Relaxed structures: Ta5Nb2Ru7

Biaxial strain was applied to Ta5Nb2Ru7 in the (001) plane. Positive strain is tensile. The atoms and the rest of the lattice relaxed, so that the only stress is the imposed one.

Ta5Nb2Ru7 (P4/mmm), +1.5% biaxial strain in the (001) plane, relaxed in PBEsol (VASP):
{"group": "P4/mmm", "cell": {"a": 3.067, "c": 23.442}, "sites": [["Nb", "2h", 0.5, 0.5, 0.2858], ["Ru", "1b", 0, 0, 0.5], ["Ru", "2g", 0, 0, 0.0719], ["Ru", "2g", 0, 0, 0.2069], ["Ru", "2g", 0, 0, 0.3646], ["Ta", "1c", 0.5, 0.5, 0], ["Ta", "2h", 0.5, 0.5, 0.142], ["Ta", "2h", 0.5, 0.5, 0.429]]}

Ta5Nb2Ru7 (P4/mmm), +3% biaxial strain in the (001) plane, relaxed in PBEsol (VASP):
{"group": "P4/mmm", "cell": {"a": 3.113, "c": 22.959}, "sites": [["Nb", "2h", 0.5, 0.5, 0.2853], ["Ru", "1b", 0, 0, 0.5], ["Ru", "2g", 0, 0, 0.0703], ["Ru", "2g", 0, 0, 0.2055], ["Ru", "2g", 0, 0, 0.3651], ["Ta", "1c", 0.5, 0.5, 0], ["Ta", "2h", 0.5, 0.5, 0.1417], ["Ta", "2h", 0.5, 0.5, 0.4287]]}

Ta5Nb2Ru7 (P4/mmm), +4.5% biaxial strain in the (001) plane, relaxed in PBEsol (VASP):
{"group": "P4/mmm", "cell": {"a": 3.158, "c": 21.583}, "sites": [["Nb", "2h", 0.5, 0.5, 0.2855], ["Ru", "1b", 0, 0, 0.5], ["Ru", "2g", 0, 0, 0.071], ["Ru", "2g", 0, 0, 0.2126], ["Ru", "2g", 0, 0, 0.3589], ["Ta", "1c", 0.5, 0.5, 0], ["Ta", "2h", 0.5, 0.5, 0.1435], ["Ta", "2h", 0.5, 0.5, 0.4277]]}

Ta5Nb2Ru7 (P4/mmm), +4.5% biaxial strain in the (001) plane, other dimensions held, relaxed in PBEsol (VASP):
{"group": "P4/mmm", "cell": {"a": 3.158, "c": 23.853}, "sites": [["Nb", "2h", 0.5, 0.5, 0.2853], ["Ru", "1b", 0, 0, 0.5], ["Ru", "2g", 0, 0, 0.0695], ["Ru", "2g", 0, 0, 0.2019], ["Ru", "2g", 0, 0, 0.368], ["Ta", "1c", 0.5, 0.5, 0], ["Ta", "2h", 0.5, 0.5, 0.1407], ["Ta", "2h", 0.5, 0.5, 0.4292]]}
